Relaxed structures: Ni2CuAl

In Ni2CuAl, one Ni atom in 16 (site 1 of 2) was replaced by Co or Au. All runs used one cell of 32 atoms, in which the atoms and the lattice relaxed.

Ni2CuAl (I-4m2), relaxed in PBEsol (VASP):
{"group": "I-4m2", "cell": {"a": 3.557, "c": 7.117}, "sites": [["Al", "2d", 0, 0.5, 0.75], ["Cu", "2b", 0, 0, 0.5], ["Ni", "2a", 0, 0, 0], ["Ni", "2c", 0, 0.5, 0.25]]}

Co substituting for Ni (site 1 of 2) in Ni2CuAl (I-4m2), 1 in 16, spin-polarized, relaxed in PBEsol (VASP):
{"group": "P-4m2", "cell": {"a": 7.126, "c": 7.087}, "sites": [["Al", "4j", 0, 0.251, 0.2508], ["Al", "4k", 0.2494, 0.5, 0.7494], ["Co", "1a", 0, 0, 0], ["Cu", "1c", 0.5, 0.5, 0.5], ["Cu", "1d", 0, 0, 0.5], ["Cu", "2g", 0, 0.5, 0.5013], ["Cu", "4h", 0.2501, 0.2501, 0], ["Ni", "1b", 0.5, 0.5, 0], ["Ni", "2g", 0, 0.5, 0.0005], ["Ni", "4i", 0.2497, 0.2497, 0.5], ["Ni", "4j", 0, 0.2482, 0.7534], ["Ni", "4k", 0.2507, 0.5, 0.2494]]}

Au substituting for Ni (site 1 of 2) in Ni2CuAl (I-4m2), 1 in 16, relaxed in PBEsol (VASP):
{"group": "P-4m2", "cell": {"a": 7.144, "c": 7.204}, "sites": [["Al", "4j", 0, 0.258, 0.2563], ["Al", "4k", 0.2509, 0.5, 0.7498], ["Au", "1a", 0, 0, 0], ["Cu", "1c", 0.5, 0.5, 0.5], ["Cu", "1d", 0, 0, 0.5], ["Cu", "2g", 0, 0.5, 0.5011], ["Cu", "4h", 0.2561, 0.2561, 0], ["Ni", "1b", 0.5, 0.5, 0], ["Ni", "2g", 0, 0.5, 0.9998], ["Ni", "4i", 0.2513, 0.2513, 0.5], ["Ni", "4j", 0, 0.2558, 0.7406], ["Ni", "4k", 0.2511, 0.5, 0.2525]]}
